Relaxed structures: K4HClBr2

One point defect at a time was put into K4HClBr2: Br vacancy (site 2 of 2); Cu interstitial. The perfect cell has 32 atoms. Its lattice was held, and the atoms relaxed.

K4HClBr2 (P2/m), relaxed in r2SCAN:
{"group": "P2/m", "cell": {"a": 7.766, "b": 4.485, "c": 7.789, "beta": 109.33}, "sites": [["Br", "1f", 0, 0.5, 0.5], ["Br", "1g", 0.5, 0, 0.5], ["Cl", "1e", 0.5, 0.5, 0], ["H", "1a", 0, 0, 0], ["K", "2m", 0.2476, 0, 0.7687], ["K", "2n", 0.2355, 0.5, 0.2276]]}

K4HClBr2 (P2/m), relaxed in r2SCAN+D3(BJ):
{"group": "P2/m", "cell": {"a": 7.693, "b": 4.441, "c": 7.721, "beta": 109.31}, "sites": [["Br", "1f", 0, 0.5, 0.5], ["Br", "1g", 0.5, 0, 0.5], ["Cl", "1e", 0.5, 0.5, 0], ["H", "1a", 0, 0, 0], ["K", "2m", 0.2469, 0, 0.7696], ["K", "2n", 0.2342, 0.5, 0.2263]]}

A neutral Br vacancy (site 2 of 2) in K4HClBr2 (P2/m), 32-atom cell, spin-polarized, relaxed in r2SCAN:
{"group": "C2/m", "cell": {"a": 15.531, "b": 17.939, "c": 8.996, "beta": 125.22}, "sites": [["Br", "2d", 0, 0.5, 0.5], ["Br", "4h", 0, 0.2498, 0.5], ["Br", "8j", 0.2499, 0.125, 0.5], ["Cl", "8j", 0.2494, 0.3747, 0.9991], ["H", "2a", 0, 0, 0], ["H", "2b", 0, 0.5, 0], ["H", "4g", 0, 0.2495, 0], ["K", "4i", 0.239, 0, 0.2307], ["K", "4i", 0.2399, 0.5, 0.2312], ["K", "8j", 0.0037, 0.375, 0.7721], ["K", "8j", 0.0042, 0.1247, 0.7722], ["K", "8j", 0.2392, 0.25, 0.2311]]}

A neutral Br vacancy (site 2 of 2) in K4HClBr2 (P2/m), 32-atom cell, spin-polarized, relaxed in PBEsol:
{"group": "C2/m", "cell": {"a": 15.376, "b": 17.766, "c": 8.92, "beta": 125.15}, "sites": [["Br", "2d", 0, 0.5, 0.5], ["Br", "4h", 0, 0.2493, 0.5], ["Br", "8j", 0.2497, 0.1249, 0.4999], ["Cl", "8j", 0.2494, 0.3748, 0.9993], ["H", "2a", 0, 0, 0], ["H", "2b", 0, 0.5, 0], ["H", "4g", 0, 0.2495, 0], ["K", "4i", 0.238, 0.5, 0.2294], ["K", "4i", 0.2386, 0, 0.2303], ["K", "8j", 0.0036, 0.3748, 0.7716], ["K", "8j", 0.0043, 0.125, 0.7733], ["K", "8j", 0.2393, 0.2501, 0.2313]]}

A neutral Br vacancy (site 2 of 2) in K4HClBr2 (P2/m), 32-atom cell, spin-polarized, relaxed in r2SCAN+D3(BJ):
{"group": "C2/m", "cell": {"a": 15.387, "b": 17.764, "c": 8.918, "beta": 125.2}, "sites": [["Br", "2d", 0, 0.5, 0.5], ["Br", "4h", 0, 0.2499, 0.5], ["Br", "8j", 0.2499, 0.125, 0.5001], ["Cl", "8j", 0.2494, 0.3747, 0.9993], ["H", "2a", 0, 0, 0], ["H", "2b", 0, 0.5, 0], ["H", "4g", 0, 0.2494, 0], ["K", "4i", 0.2385, 0, 0.2301], ["K", "4i", 0.2406, 0.5, 0.2319], ["K", "8j", 0.0038, 0.3751, 0.7738], ["K", "8j", 0.0042, 0.1241, 0.7723], ["K", "8j", 0.2381, 0.2499, 0.2299]]}

A neutral Cu interstitial in K4HClBr2 (P2/m), 32-atom cell, spin-polarized, relaxed in r2SCAN:
33
Lattice="-5.1892 0 -7.3487 7.7656 8.9696 -0.0017 7.7656 -8.9696 -0.0017" pbc="T T T"
Cl -1.355 -2.18 -7.322
Cl 6.583 -2.199 -7.338
H 2.62 0.037 -7.322
Cl -1.182 2.199 -7.336
Cl 6.41 2.18 -7.324
H 2.619 4.485 -7.325
H 2.62 8.933 -7.322
K 3.794 2.29 -5.68
K 3.794 6.679 -5.68
K 3.999 -6.92 -5.578
K 3.999 -2.05 -5.578
K 0.138 -0.034 -5.635
K 7.903 0.034 -5.637
K 0.061 4.485 -5.629
K 7.688 4.485 -5.566
Br 5.193 -4.485 -3.737
Br 1.383 -2.258 -3.677
Br 9.149 2.258 -3.679
Br 5.226 4.485 -3.655
Br 9.049 -2.266 -3.637
Br 5.216 0.171 -3.648
Br 1.284 2.266 -3.636
Br 5.216 8.799 -3.648
K 6.409 -6.854 -1.761
K 6.409 -2.116 -1.761
K 2.766 4.485 -1.753
K 2.518 0.043 -1.677
K 10.284 -0.043 -1.679
K 10.416 4.485 -1.705
K 6.646 2.282 -1.625
K 6.646 6.687 -1.625
H 6.364 -4.485 -0.498
Cu 7.808 -4.485 -0.007

A neutral Cu interstitial in K4HClBr2 (P2/m), 32-atom cell, spin-polarized, relaxed in PBEsol:
33
Lattice="-5.1372 0 -7.2924 7.6879 8.8831 -0.0017 7.6879 -8.8831 -0.0017" pbc="T T T"
Cl -1.338 -2.16 -7.266
Cl 6.516 -2.179 -7.28
H 2.595 0.04 -7.266
Cl -1.172 2.179 -7.278
Cl 6.35 2.16 -7.268
H 2.593 4.442 -7.267
H 2.595 8.843 -7.266
K 0.141 -0.034 -5.592
K 7.829 0.034 -5.594
K 3.756 2.271 -5.638
K 0.06 4.442 -5.583
K 3.756 6.612 -5.638
K 3.96 -6.858 -5.531
K 3.96 -2.025 -5.531
K 7.614 4.442 -5.52
Br 5.14 -4.442 -3.709
Br 1.371 -2.236 -3.646
Br 8.96 -2.244 -3.609
Br 5.165 0.178 -3.621
Br 1.272 2.244 -3.608
Br 9.059 2.236 -3.647
Br 5.174 4.442 -3.626
Br 5.165 8.705 -3.621
K 6.346 -6.796 -1.752
K 6.346 -2.087 -1.752
K 2.491 0.043 -1.661
K 10.179 -0.043 -1.663
K 2.738 4.442 -1.739
K 10.315 4.442 -1.692
K 6.581 2.263 -1.61
K 6.581 6.62 -1.61
H 6.276 -4.442 -0.52
Cu 7.722 -4.442 -0.007

A neutral Cu interstitial in K4HClBr2 (P2/m), 32-atom cell, spin-polarized, relaxed in r2SCAN+D3(BJ):
33
Lattice="-5.1418 0 -7.286 7.6935 8.8822 -0.0008 7.6935 -8.8822 -0.0008" pbc="T T T"
Cl -1.343 -2.158 -7.255
Cl 6.522 -2.177 -7.276
H 2.594 0.036 -7.261
Cl -1.171 2.177 -7.275
Cl 6.351 2.158 -7.256
H 2.597 4.441 -7.263
H 2.594 8.846 -7.261
K 0.145 -0.034 -5.59
K 7.838 0.034 -5.591
K 3.747 2.273 -5.64
K 0.065 4.441 -5.588
K 3.747 6.609 -5.64
K 3.958 -6.86 -5.539
K 3.958 -2.022 -5.539
K 7.619 4.441 -5.517
Br 5.146 -4.441 -3.707
Br 1.374 -2.239 -3.645
Br 8.962 -2.246 -3.603
Br 5.167 0.181 -3.617
Br 1.268 2.246 -3.602
Br 9.068 2.239 -3.646
Br 5.174 4.441 -3.621
Br 5.167 8.701 -3.617
K 6.352 -6.799 -1.738
K 6.352 -2.083 -1.738
K 2.487 0.042 -1.657
K 10.181 -0.042 -1.658
K 2.733 4.441 -1.73
K 10.32 4.441 -1.681
K 6.595 2.265 -1.6
K 6.595 6.617 -1.6
H 6.297 -4.441 -0.506
Cu 7.735 -4.441 -0.001

A neutral Cu interstitial in K4HClBr2 (P2/m), 32-atom cell, spin-polarized, relaxed in HSE06:
33
Lattice="-5.2233 0 -7.404 7.8168 9.0337 -0.0018 7.8168 -9.0337 -0.0018" pbc="T T T"
Cl -1.377 -2.191 -7.384
Cl 6.633 -2.211 -7.391
H 2.643 0.048 -7.369
Cl -1.184 2.211 -7.389
Cl 6.439 2.191 -7.386
H 2.633 4.517 -7.38
H 2.643 8.986 -7.369
K 0.145 -0.037 -5.683
K 7.962 0.037 -5.685
K 3.817 2.304 -5.72
K 0.056 4.517 -5.666
K 3.817 6.729 -5.72
K 4.037 -6.988 -5.608
K 4.037 -2.046 -5.608
K 7.726 4.517 -5.613
Br 5.214 -4.517 -3.775
Br 1.39 -2.27 -3.709
Br 9.107 -2.281 -3.665
Br 5.254 0.172 -3.67
Br 1.29 2.281 -3.663
Br 9.207 2.27 -3.711
Br 5.268 4.517 -3.686
Br 5.254 8.862 -3.67
K 6.432 -6.89 -1.788
K 6.432 -2.144 -1.788
K 2.811 4.517 -1.777
K 2.524 0.047 -1.687
K 10.341 -0.047 -1.689
K 10.475 4.517 -1.726
K 6.694 2.295 -1.635
K 6.694 6.739 -1.635
H 6.414 -4.517 -0.484
Cu 7.882 -4.517 -0.004
